Relaxed structures: MgPtAl5

In MgPtAl5, every Mg atom was replaced by Zn, Cd or In. Each began in the structure of MgPtAl5, and the atoms and the lattice relaxed within its symmetry.

MgPtAl5 (P4/mmm), relaxed in LDA (VASP):
{"group": "P4/mmm", "cell": {"a": 4.194, "c": 6.748}, "sites": [["Al", "1c", 0.5, 0.5, 0], ["Al", "4i", 0, 0.5, 0.2898], ["Mg", "1a", 0, 0, 0], ["Pt", "1b", 0, 0, 0.5]]}

MgPtAl5 (P4/mmm), relaxed in r2SCAN+rVV10 (VASP):
{"group": "P4/mmm", "cell": {"a": 4.216, "c": 6.74}, "sites": [["Al", "1c", 0.5, 0.5, 0], ["Al", "4i", 0, 0.5, 0.2893], ["Mg", "1a", 0, 0, 0], ["Pt", "1b", 0, 0, 0.5]]}

MgPtAl5 (P4/mmm), relaxed in r2SCAN-L (VASP):
{"group": "P4/mmm", "cell": {"a": 4.206, "c": 6.758}, "sites": [["Al", "1c", 0.5, 0.5, 0], ["Al", "4i", 0, 0.5, 0.2873], ["Mg", "1a", 0, 0, 0], ["Pt", "1b", 0, 0, 0.5]]}

ZnPtAl5 (P4/mmm), relaxed in PBEsol (our DFT code):
{"group": "P4/mmm", "cell": {"a": 4.11, "c": 6.871}, "sites": [["Al", "1c", 0.5, 0.5, 0], ["Al", "4i", 0, 0.5, 0.2822], ["Pt", "1b", 0, 0, 0.5], ["Zn", "1a", 0, 0, 0]]}

ZnPtAl5 (P4/mmm), relaxed in LDA (VASP):
{"group": "P4/mmm", "cell": {"a": 4.083, "c": 6.83}, "sites": [["Al", "1c", 0.5, 0.5, 0], ["Al", "4i", 0, 0.5, 0.2813], ["Pt", "1b", 0, 0, 0.5], ["Zn", "1a", 0, 0, 0]]}

ZnPtAl5 (P4/mmm), relaxed in r2SCAN-L (VASP):
{"group": "P4/mmm", "cell": {"a": 4.089, "c": 6.913}, "sites": [["Al", "1c", 0.5, 0.5, 0], ["Al", "4i", 0, 0.5, 0.2795], ["Pt", "1b", 0, 0, 0.5], ["Zn", "1a", 0, 0, 0]]}

CdPtAl5 (P4/mmm), unstable to distortion according to a learned potential, relaxed in PBEsol (our DFT code):
{"group": "P4/mmm", "cell": {"a": 4.141, "c": 7.183}, "sites": [["Al", "1c", 0.5, 0.5, 0], ["Al", "4i", 0, 0.5, 0.294], ["Cd", "1a", 0, 0, 0], ["Pt", "1b", 0, 0, 0.5]]}

CdPtAl5 (P4/mmm), unstable to distortion according to a learned potential, relaxed in LDA (VASP):
{"group": "P4/mmm", "cell": {"a": 4.113, "c": 7.142}, "sites": [["Al", "1c", 0.5, 0.5, 0], ["Al", "4i", 0, 0.5, 0.2933], ["Cd", "1a", 0, 0, 0], ["Pt", "1b", 0, 0, 0.5]]}

CdPtAl5 (P4/mmm), unstable to distortion according to a learned potential, relaxed in r2SCAN-L (VASP):
{"group": "P4/mmm", "cell": {"a": 4.141, "c": 7.204}, "sites": [["Al", "1c", 0.5, 0.5, 0], ["Al", "4i", 0, 0.5, 0.2934], ["Cd", "1a", 0, 0, 0], ["Pt", "1b", 0, 0, 0.5]]}

InPtAl5 (P4/mmm), unstable to distortion according to a learned potential, relaxed in PBEsol (our DFT code):
{"group": "P4/mmm", "cell": {"a": 4.17, "c": 7.266}, "sites": [["Al", "1c", 0.5, 0.5, 0], ["Al", "4i", 0, 0.5, 0.2986], ["In", "1a", 0, 0, 0], ["Pt", "1b", 0, 0, 0.5]]}

InPtAl5 (P4/mmm), unstable to distortion according to a learned potential, relaxed in LDA (VASP):
{"group": "P4/mmm", "cell": {"a": 4.144, "c": 7.226}, "sites": [["Al", "1c", 0.5, 0.5, 0], ["Al", "4i", 0, 0.5, 0.2982], ["In", "1a", 0, 0, 0], ["Pt", "1b", 0, 0, 0.5]]}

InPtAl5 (P4/mmm), unstable to distortion according to a learned potential, relaxed in r2SCAN+rVV10 (VASP):
{"group": "P4/mmm", "cell": {"a": 4.162, "c": 7.239}, "sites": [["Al", "1c", 0.5, 0.5, 0], ["Al", "4i", 0, 0.5, 0.2983], ["In", "1a", 0, 0, 0], ["Pt", "1b", 0, 0, 0.5]]}

InPtAl5 (P4/mmm), unstable to distortion according to a learned potential, relaxed in r2SCAN-L (VASP):
{"group": "P4/mmm", "cell": {"a": 4.164, "c": 7.28}, "sites": [["Al", "1c", 0.5, 0.5, 0], ["Al", "4i", 0, 0.5, 0.2967], ["In", "1a", 0, 0, 0], ["Pt", "1b", 0, 0, 0.5]]}

ZnPtAl5 (P4/mmm), held on the lattice of MgPtAl5, relaxed in r2SCAN (our DFT code):
{"group": "P4/mmm", "cell": {"a": 4.226, "c": 6.757}, "sites": [["Al", "1c", 0.5, 0.5, 0], ["Al", "4i", 0, 0.5, 0.2837], ["Pt", "1b", 0, 0, 0.5], ["Zn", "1a", 0, 0, 0]]}

ZnPtAl5 (P4/mmm), held on the lattice of MgPtAl5, relaxed in PBEsol (our DFT code):
{"group": "P4/mmm", "cell": {"a": 4.218, "c": 6.799}, "sites": [["Al", "1c", 0.5, 0.5, 0], ["Al", "4i", 0, 0.5, 0.2842], ["Pt", "1b", 0, 0, 0.5], ["Zn", "1a", 0, 0, 0]]}

ZnPtAl5 (P4/mmm), held on the lattice of MgPtAl5, relaxed in LDA (VASP):
{"group": "P4/mmm", "cell": {"a": 4.194, "c": 6.748}, "sites": [["Al", "1c", 0.5, 0.5, 0], ["Al", "4i", 0, 0.5, 0.2835], ["Pt", "1b", 0, 0, 0.5], ["Zn", "1a", 0, 0, 0]]}

ZnPtAl5 (P4/mmm), held on the lattice of MgPtAl5, relaxed in r2SCAN-L (VASP):
{"group": "P4/mmm", "cell": {"a": 4.206, "c": 6.759}, "sites": [["Al", "1c", 0.5, 0.5, 0], ["Al", "4i", 0, 0.5, 0.2815], ["Pt", "1b", 0, 0, 0.5], ["Zn", "1a", 0, 0, 0]]}
